Relaxed structures: GaSb

The crystal structure of GaSb was changed from Pm-3m to zinc blende, Cmc21, rocksalt or wurtzite. The composition was held, and the atoms and the lattice relaxed within each structure's symmetry.

GaSb (Fm-3m), unstable to distortion according to a learned potential, relaxed in PBEsol (GPAW):
{"group": "Fm-3m", "cell": {"a": 5.697}, "sites": [["Ga", "4a", 0, 0, 0], ["Sb", "4b", 0, 0, 0.5]]}
